Relaxed structures: Zr3TiN4

In strained Zr3TiN4, one Zr atom in 12 (site 1 of 2) was replaced by Hf or Pb. All runs used one cell of 32 atoms, in which the atoms and the lattice normal to the strained plane relaxed.

Hf substituting for Zr (site 1 of 2) in Zr3TiN4 (P4/mmm), under +0.75% of biaxial strain in the (001) plane, 1 in 12, relaxed in PBE:
{"group": "I4/mmm", "cell": {"a": 6.456, "c": 18.015}, "sites": [["Hf", "2a", 0, 0, 0], ["N", "4e", 0, 0, 0.1269], ["N", "4e", 0, 0, 0.3712], ["N", "8f", 0.25, 0.25, 0.25], ["N", "8g", 0, 0.5, 0.1289], ["N", "8h", 0.2466, 0.2466, 0], ["Ti", "4d", 0, 0.5, 0.25], ["Ti", "4e", 0, 0, 0.2504], ["Zr", "2b", 0, 0, 0.5], ["Zr", "4c", 0, 0.5, 0], ["Zr", "16m", 0.2492, 0.2492, 0.3707]]}

Pb substituting for Zr (site 1 of 2) in Zr3TiN4 (P4/mmm), under +0.75% of biaxial strain in the (001) plane, 1 in 12, relaxed in PBE:
{"group": "I4/mmm", "cell": {"a": 6.456, "c": 18.257}, "sites": [["N", "4e", 0, 0, 0.1378], ["N", "4e", 0, 0, 0.3736], ["N", "8f", 0.25, 0.25, 0.25], ["N", "8g", 0, 0.5, 0.1291], ["N", "8h", 0.2359, 0.2359, 0.5], ["Pb", "2a", 0, 0, 0], ["Ti", "4d", 0, 0.5, 0.25], ["Ti", "4e", 0, 0, 0.2527], ["Zr", "2b", 0, 0, 0.5], ["Zr", "4c", 0, 0.5, 0], ["Zr", "16m", 0.2485, 0.2485, 0.3691]]}
